Computed properties of Li2PbTeO6 (R3)

Li2PbTeO6 was derived from Li2ZrTeO6 (R3) by replacing Zr by Pb.

How was it computed?
PBE: plane-wave DFT (VASP), gave the structure
G0W0@PBE: many-body GW (VASP), at the PBE geometry
SevenNet-l3i5: machine-learned potential, relaxed for itself

Computing times, on virtual CPUs of a shared server
Method | k-points | One run
PBE (VASP) | 6×6×6 | 90 s on 1 CPU
revTPSS (VASP) | 6×6×6 | 7.1 min on 2 CPUs
HSE06 (VASP) | 3×3×3 | 6 min on 1 CPU
G0W0@PBE (VASP) | 3×3×3 | 9.7 min on 16 CPUs
SevenNet-l3i5 | n/a | under 1 s on 1 CPU
One run is the wall time to compute the 10-atom cell from scratch, at fixed geometry with those k-points, plus any analysis of its bands, orbitals and charges, which differs between methods.

The G0W0@PBE gap is rough, as its k-mesh is coarse. Spin-orbit coupling is left out of the properties listed below, though the crystal holds Pb and Te.

Where are the atoms?
The crystal is trigonal (R3). Its primitive cell in fractional coordinates:
a, b, c = 5.617, 5.617, 5.617 Å; α, β, γ = 56.17°, 56.17°, 56.17°
Li 0.2822 0.2822 0.2822
Li 0.7925 0.7925 0.7925
O 0.2377 0.588 0.8731
O 0.4171 0.1144 0.6954
O 0.6954 0.4171 0.1144
O 0.1144 0.6954 0.4171
O 0.588 0.8731 0.2377
O 0.8731 0.2377 0.588
Pb 0.0045 0.0045 0.0045
Te 0.4971 0.4971 0.4971

What does the calculation predict?
Band gap (eV): PBE gives 1.02, G0W0@PBE gives 1.92
Formation energy (eV/atom): PBE gives −1.331, SevenNet-l3i5 gives −1.320
Volume per atom (Å³): PBE gives 11.42, SevenNet-l3i5 gives 11.43
Bulk modulus (GPa): PBE gives 101, SevenNet-l3i5 gives 98
Harmonic-mean electron mass (m_e): PBE gives 0.483

In PBE the gap is indirect; the valence edge is mainly O p; the conduction edge is mainly O p. LDA in the program GPAW disagrees on the volume per atom, giving 10.57 Å³.

What is known of its stability?
At 0 K, PBE finds no imaginary vibration at the zone centre.